Relaxed structures: YC2

In YC2, a fraction x of the Y atoms was replaced by La. Every composition used one cell of 12 atoms with 4 of these sites, and the atoms and the lattice relaxed.

YC2 (Fmmm), relaxed in r2SCAN (our DFT code):
{"group": "Fmmm", "cell": {"a": 5.197, "b": 5.201, "c": 6.184}, "sites": [["C", "8i", 0, 0, 0.3955], ["Y", "4a", 0, 0, 0]]}

YC2 (Fmmm), relaxed in optPBE-vdW (VASP):
{"group": "Fmmm", "cell": {"a": 5.213, "b": 5.216, "c": 6.209}, "sites": [["C", "8i", 0, 0, 0.3952], ["Y", "4a", 0, 0, 0]]}

YC2 (Fmmm), relaxed in HSE06 (our DFT code):
{"group": "Fmmm", "cell": {"a": 5.186, "b": 5.19, "c": 6.159}, "sites": [["C", "8i", 0, 0, 0.3954], ["Y", "4a", 0, 0, 0]]}

YC2 (Fmmm), relaxed in HISS+SOC (our DFT code):
{"group": "Fmmm", "cell": {"a": 5.188, "b": 5.191, "c": 6.147}, "sites": [["C", "8i", 0, 0, 0.3962], ["Y", "4a", 0, 0, 0]]}

LaY3C8 (Immm), relaxed in PBEsol (our DFT code):
{"group": "Immm", "cell": {"a": 5.239, "b": 6.251, "c": 10.446}, "sites": [["C", "4g", 0, 0.3968, 0], ["C", "4h", 0, 0.3961, 0.5], ["C", "8l", 0, 0.1042, 0.2581], ["La", "2a", 0, 0, 0], ["Y", "2c", 0, 0, 0.5], ["Y", "4j", 0, 0.5, 0.2476]]}

LaY3C8 (Immm), relaxed in HSE06 (our DFT code):
{"group": "Immm", "cell": {"a": 5.305, "b": 6.264, "c": 10.573}, "sites": [["C", "4g", 0, 0.3979, 0], ["C", "4h", 0, 0.3973, 0.5], ["C", "8l", 0, 0.103, 0.2581], ["La", "2a", 0, 0, 0], ["Y", "2c", 0, 0, 0.5], ["Y", "4j", 0, 0.5, 0.2473]]}

LaYC4 (Cmmm), relaxed in r2SCAN (our DFT code):
{"group": "Cmmm", "cell": {"a": 5.42, "b": 6.39, "c": 5.416}, "sites": [["C", "4i", 0, 0.3996, 0], ["C", "4j", 0, 0.1015, 0.5], ["La", "2a", 0, 0, 0], ["Y", "2c", 0, 0.5, 0.5]]}

LaYC4 (Cmmm), relaxed in optPBE-vdW (VASP):
{"group": "Cmmm", "cell": {"a": 5.431, "b": 6.411, "c": 5.429}, "sites": [["C", "4i", 0, 0.3992, 0], ["C", "4j", 0, 0.1018, 0.5], ["La", "2a", 0, 0, 0], ["Y", "2c", 0, 0.5, 0.5]]}

LaYC4 (Cmmm), relaxed in HSE06 (our DFT code):
{"group": "Cmmm", "cell": {"a": 5.403, "b": 6.366, "c": 5.401}, "sites": [["C", "4i", 0, 0.3996, 0], ["C", "4j", 0, 0.1015, 0.5], ["La", "2a", 0, 0, 0], ["Y", "2c", 0, 0.5, 0.5]]}

LaYC4 (Cmmm), relaxed in HISS+SOC (our DFT code):
{"group": "Cmmm", "cell": {"a": 5.408, "b": 6.358, "c": 5.405}, "sites": [["C", "4i", 0, 0.4004, 0], ["C", "4j", 0, 0.1007, 0.5], ["La", "2a", 0, 0, 0], ["Y", "2c", 0, 0.5, 0.5]]}

La3YC8 (Immm), relaxed in PBEsol (our DFT code):
{"group": "Immm", "cell": {"a": 5.422, "b": 6.439, "c": 10.828}, "sites": [["C", "4g", 0, 0.1005, 0], ["C", "4h", 0, 0.1011, 0.5], ["C", "8l", 0, 0.3996, 0.2601], ["La", "2d", 0, 0.5, 0], ["La", "4i", 0, 0, 0.249], ["Y", "2b", 0, 0.5, 0.5]]}

La3YC8 (Immm), relaxed in HSE06 (our DFT code):
{"group": "Immm", "cell": {"a": 5.492, "b": 6.458, "c": 10.961}, "sites": [["C", "4g", 0, 0.0994, 0], ["C", "4h", 0, 0.0998, 0.5], ["C", "8l", 0, 0.4008, 0.26], ["La", "2d", 0, 0.5, 0], ["La", "4i", 0, 0, 0.2486], ["Y", "2b", 0, 0.5, 0.5]]}

LaC2 (Fmmm), relaxed in HSE06 (our DFT code):
{"group": "Fmmm", "cell": {"a": 5.569, "b": 5.576, "c": 6.55}, "sites": [["C", "8i", 0, 0, 0.4021], ["La", "4a", 0, 0, 0]]}

LaC2 (Fmmm), relaxed in HISS+SOC (our DFT code):
{"group": "Fmmm", "cell": {"a": 5.574, "b": 5.581, "c": 6.546}, "sites": [["C", "8i", 0, 0, 0.403], ["La", "4a", 0, 0, 0]]}
